Relaxed structures: NaPdO6I

Films of NaPdO6I with (11-20) faces were cut to different thicknesses. Each has the bulk's composition, and bare surfaces. Indices refer to the conventional cell of the ordered crystal (P312). The in-plane lattice was held at the bulk's, and all atoms relaxed.

NaPdO6I (P312), relaxed in r2SCAN (VASP):
{"group": "P312", "cell": {"a": 5.129, "c": 5.092}, "sites": [["I", "1f", "2/3", "1/3", 0.5], ["Na", "1a", 0, 0, 0], ["O", "6l", 0.3746, 0.0159, 0.7089], ["Pd", "1d", "1/3", "2/3", 0.5]]}

NaPdO6I (P312), relaxed in PBEsol (VASP):
{"group": "P312", "cell": {"a": 5.132, "c": 5.183}, "sites": [["I", "1f", "2/3", "1/3", 0.5], ["Na", "1a", 0, 0, 0], ["O", "6l", 0.3731, 0.0118, 0.7069], ["Pd", "1d", "1/3", "2/3", 0.5]]}

The (11-20) surface of NaPdO6I (P312), 5.1 Å film, relaxed in r2SCAN (VASP):
18
Lattice="5.0917 0 0 0 8.8843 0 0 0 17.5624" pbc="T T F"
O 3.293 8.685 6.376
O 3.438 6.024 6.591
O 3.828 2.556 6.777
Pd 2.547 1.424 7.277
Na 4.936 4.483 7.499
I 2.583 7.311 7.455
O 0.987 6.53 7.622
O 1.597 0.08 8.149
O 1.654 2.886 8.458
O 3.438 7.329 9.105
O 3.495 4.522 9.413
O 4.105 2.088 9.94
Na 0.156 0.041 10.063
I 2.509 2.869 10.107
Pd 2.545 5.866 10.285
O 1.264 6.998 10.785
O 1.654 1.581 10.971
O 1.798 4.243 11.186

The (11-20) surface of NaPdO6I (P312), 5.1 Å film, relaxed in PBEsol (VASP):
18
Lattice="5.1833 0 0 0 8.8894 0 0 0 17.5624" pbc="T T F"
O 3.489 6.054 6.429
O 3.339 8.749 6.364
O 3.787 2.622 6.766
I 2.598 7.298 7.343
Pd 2.638 1.412 7.389
Na 4.96 4.528 7.419
O 0.975 6.535 7.398
O 1.65 0.033 8.175
O 1.706 2.772 8.551
O 3.478 7.217 9.011
O 3.533 4.478 9.387
Na 0.223 0.083 10.143
O 4.209 2.09 10.164
I 2.585 2.854 10.219
Pd 2.545 5.856 10.173
O 1.396 7.067 10.796
O 1.694 1.609 11.134
O 1.844 4.304 11.199

The (11-20) surface of NaPdO6I (P312), 7.7 Å film, relaxed in r2SCAN (VASP):
27
Lattice="5.0917 0 0 0 8.8843 0 0 0 20.1368" pbc="T T F"
O 3.584 6.256 6.39
O 3.56 2.859 6.52
O 3.834 8.846 6.803
Na 5.053 4.406 7.43
Pd 2.787 1.52 7.47
I 2.859 7.402 7.544
O 1.615 8.716 8.004
O 1.682 6.056 8.261
O 1.587 2.874 8.458
O 3.76 7.258 9.17
O 3.63 1.617 9.274
O 3.666 4.38 9.454
Na 0 0.022 10.068
I 2.546 2.966 10.068
Pd 2.546 5.897 10.068
O 1.425 4.38 10.683
O 1.462 1.617 10.863
O 1.331 7.258 10.967
O 3.505 2.874 11.679
O 3.409 6.056 11.876
O 3.477 8.716 12.132
I 2.233 7.402 12.593
Pd 2.305 1.52 12.667
Na 0.039 4.406 12.707
O 1.258 8.846 13.334
O 1.532 2.859 13.616
O 1.508 6.256 13.747

The (11-20) surface of NaPdO6I (P312), 7.7 Å film, relaxed in PBEsol (VASP):
27
Lattice="5.1833 0 0 0 8.8894 0 0 0 20.1368" pbc="T T F"
O 3.801 6.237 6.456
O 3.586 2.878 6.572
O 3.889 8.887 6.771
Pd 2.845 1.494 7.472
Na 5.135 4.408 7.475
I 2.921 7.386 7.525
O 1.707 8.805 8.042
O 1.725 6.043 8.272
O 1.626 2.833 8.444
O 3.806 7.257 9.191
O 3.698 1.612 9.26
O 3.723 4.393 9.468
Na 0 0.006 10.068
I 2.592 2.965 10.068
Pd 2.592 5.904 10.068
O 1.46 4.393 10.669
O 1.486 1.612 10.877
O 1.377 7.257 10.945
O 3.557 2.833 11.693
O 3.458 6.043 11.865
O 3.476 8.805 12.095
I 2.262 7.386 12.611
Pd 2.338 1.494 12.664
Na 0.048 4.408 12.662
O 1.294 8.887 13.366
O 1.597 2.878 13.565
O 1.383 6.237 13.681

The (11-20) surface of NaPdO6I (P312), 10.3 Å film, relaxed in r2SCAN (VASP):
36
Lattice="5.0917 0 0 0 8.8843 0 0 0 22.7113" pbc="T T F"
O 3.556 6.263 6.364
O 3.56 2.848 6.501
O 3.849 8.853 6.799
Na 5.056 4.404 7.429
Pd 2.798 1.527 7.472
I 2.886 7.409 7.549
O 1.642 8.717 8.02
O 1.728 6.07 8.31
O 1.576 2.89 8.45
O 3.859 7.246 9.132
O 3.571 1.567 9.309
O 3.712 4.318 9.453
I 2.521 2.967 10.059
Pd 2.667 5.912 10.083
Na 0.101 8.866 10.091
O 1.506 4.43 10.721
O 1.401 1.704 10.922
O 1.583 7.293 11.029
O 3.509 2.851 11.683
O 3.691 6.146 11.789
O 3.586 8.872 11.991
Pd 2.424 1.47 12.629
Na 4.991 4.424 12.62
I 2.571 7.409 12.653
O 1.38 8.76 13.258
O 1.52 6.009 13.403
O 1.232 2.804 13.579
O 3.516 7.333 14.261
O 3.363 1.628 14.402
O 3.45 4.275 14.692
I 2.206 2.967 15.162
Pd 2.293 5.969 15.239
Na 0.036 8.846 15.282
O 1.242 4.411 15.913
O 1.532 7.29 16.21
O 1.535 1.821 16.347

The (11-20) surface of NaPdO6I (P312), 10.3 Å film, relaxed in PBEsol (VASP):
36
Lattice="5.1833 0 0 0 8.8894 0 0 0 22.7113" pbc="T T F"
O 3.757 6.243 6.416
O 3.558 2.858 6.524
O 3.892 0.006 6.765
Na 5.12 4.394 7.44
Pd 2.841 1.505 7.476
I 2.943 7.397 7.53
O 1.724 8.799 8.06
O 1.763 6.058 8.315
O 1.61 2.853 8.436
O 3.902 7.248 9.152
O 3.64 1.567 9.291
O 3.759 4.339 9.452
I 2.564 2.968 10.061
Pd 2.706 5.917 10.075
Na 0.123 8.876 10.074
O 1.537 4.446 10.71
O 1.448 1.69 10.942
O 1.617 7.285 11.017
O 3.567 2.84 11.695
O 3.735 6.135 11.769
O 3.646 0.001 12.002
Pd 2.477 1.473 12.636
Na 5.06 4.431 12.637
I 2.619 7.412 12.651
O 1.424 8.783 13.259
O 1.543 6.011 13.42
O 1.282 2.804 13.559
O 3.573 7.298 14.275
O 3.42 1.613 14.396
O 3.46 4.355 14.652
I 2.24 2.952 15.182
Pd 2.342 5.95 15.235
Na 0.063 8.839 15.271
O 1.291 4.451 15.947
O 1.625 7.302 16.187
O 1.426 1.798 16.295
